Relaxed structures: YPd2Sn

In YPd2Sn, every Pd atom was replaced by Ag, Pt or Au. Each began in the structure of YPd2Sn, and the atoms and the lattice relaxed within its symmetry.

YPd2Sn (Fm-3m), relaxed in PBEsol (VASP):
{"group": "Fm-3m", "cell": {"a": 6.694}, "sites": [["Pd", "8c", 0.25, 0.25, 0.25], ["Sn", "4a", 0, 0, 0], ["Y", "4b", 0, 0, 0.5]]}

YPd2Sn (Fm-3m), relaxed in LDA (GPAW):
{"group": "Fm-3m", "cell": {"a": 6.629}, "sites": [["Pd", "8c", 0.25, 0.25, 0.25], ["Sn", "4a", 0, 0, 0], ["Y", "4b", 0, 0, 0.5]]}

YPd2Sn (Fm-3m), relaxed in LAK (VASP):
{"group": "Fm-3m", "cell": {"a": 6.891}, "sites": [["Pd", "8c", 0.25, 0.25, 0.25], ["Sn", "4a", 0, 0, 0], ["Y", "4b", 0, 0, 0.5]]}

YPd2Sn (Fm-3m), relaxed in optB88-vdW (CP2K):
{"group": "Fm-3m", "cell": {"a": 6.837}, "sites": [["Pd", "8c", 0.25, 0.25, 0.25], ["Sn", "4a", 0, 0, 0], ["Y", "4b", 0, 0, 0.5]]}

YAg2Sn (Fm-3m), relaxed in LDA (GPAW):
{"group": "Fm-3m", "cell": {"a": 6.826}, "sites": [["Ag", "8c", 0.25, 0.25, 0.25], ["Sn", "4a", 0, 0, 0], ["Y", "4b", 0, 0, 0.5]]}

YAg2Sn (Fm-3m), relaxed in LAK (VASP):
{"group": "Fm-3m", "cell": {"a": 7.14}, "sites": [["Ag", "8c", 0.25, 0.25, 0.25], ["Sn", "4a", 0, 0, 0], ["Y", "4b", 0, 0, 0.5]]}

YAg2Sn (Fm-3m), relaxed in optB88-vdW (CP2K):
{"group": "Fm-3m", "cell": {"a": 7.071}, "sites": [["Ag", "8c", 0.25, 0.25, 0.25], ["Sn", "4a", 0, 0, 0], ["Y", "4b", 0, 0, 0.5]]}

YPt2Sn (Fm-3m), unstable to distortion according to a learned potential, relaxed in LDA (GPAW):
{"group": "Fm-3m", "cell": {"a": 6.668}, "sites": [["Pt", "8c", 0.25, 0.25, 0.25], ["Sn", "4a", 0, 0, 0], ["Y", "4b", 0, 0, 0.5]]}

YPt2Sn (Fm-3m), unstable to distortion according to a learned potential, relaxed in LAK (VASP):
{"group": "Fm-3m", "cell": {"a": 6.879}, "sites": [["Pt", "8c", 0.25, 0.25, 0.25], ["Sn", "4a", 0, 0, 0], ["Y", "4b", 0, 0, 0.5]]}

YPt2Sn (Fm-3m), unstable to distortion according to a learned potential, relaxed in optB88-vdW (CP2K):
{"group": "Fm-3m", "cell": {"a": 6.868}, "sites": [["Pt", "8c", 0.25, 0.25, 0.25], ["Sn", "4a", 0, 0, 0], ["Y", "4b", 0, 0, 0.5]]}

YAu2Sn (Fm-3m), relaxed in PBEsol (VASP):
{"group": "Fm-3m", "cell": {"a": 6.926}, "sites": [["Au", "8c", 0.25, 0.25, 0.25], ["Sn", "4a", 0, 0, 0], ["Y", "4b", 0, 0, 0.5]]}

YAu2Sn (Fm-3m), relaxed in LDA (GPAW):
{"group": "Fm-3m", "cell": {"a": 6.865}, "sites": [["Au", "8c", 0.25, 0.25, 0.25], ["Sn", "4a", 0, 0, 0], ["Y", "4b", 0, 0, 0.5]]}

YAu2Sn (Fm-3m), relaxed in LAK (VASP):
{"group": "Fm-3m", "cell": {"a": 7.133}, "sites": [["Au", "8c", 0.25, 0.25, 0.25], ["Sn", "4a", 0, 0, 0], ["Y", "4b", 0, 0, 0.5]]}

YAu2Sn (Fm-3m), relaxed in optB88-vdW (CP2K):
{"group": "Fm-3m", "cell": {"a": 7.072}, "sites": [["Au", "8c", 0.25, 0.25, 0.25], ["Sn", "4a", 0, 0, 0], ["Y", "4b", 0, 0, 0.5]]}

YAg2Sn (Fm-3m), held on the lattice of YPd2Sn, relaxed in PBEsol (VASP):
{"group": "Fm-3m", "cell": {"a": 6.694}, "sites": [["Ag", "8c", 0.25, 0.25, 0.25], ["Sn", "4a", 0, 0, 0], ["Y", "4b", 0, 0, 0.5]]}

YAg2Sn (Fm-3m), held on the lattice of YPd2Sn, relaxed in LDA (GPAW):
{"group": "Fm-3m", "cell": {"a": 6.629}, "sites": [["Ag", "8c", 0.25, 0.25, 0.25], ["Sn", "4a", 0, 0, 0], ["Y", "4b", 0, 0, 0.5]]}

YAg2Sn (Fm-3m), held on the lattice of YPd2Sn, relaxed in LAK (VASP):
{"group": "Fm-3m", "cell": {"a": 6.891}, "sites": [["Ag", "8c", 0.25, 0.25, 0.25], ["Sn", "4a", 0, 0, 0], ["Y", "4b", 0, 0, 0.5]]}

YAg2Sn (Fm-3m), held on the lattice of YPd2Sn, relaxed in optB88-vdW (CP2K):
{"group": "Fm-3m", "cell": {"a": 6.837}, "sites": [["Ag", "8c", 0.25, 0.25, 0.25], ["Sn", "4a", 0, 0, 0], ["Y", "4b", 0, 0, 0.5]]}
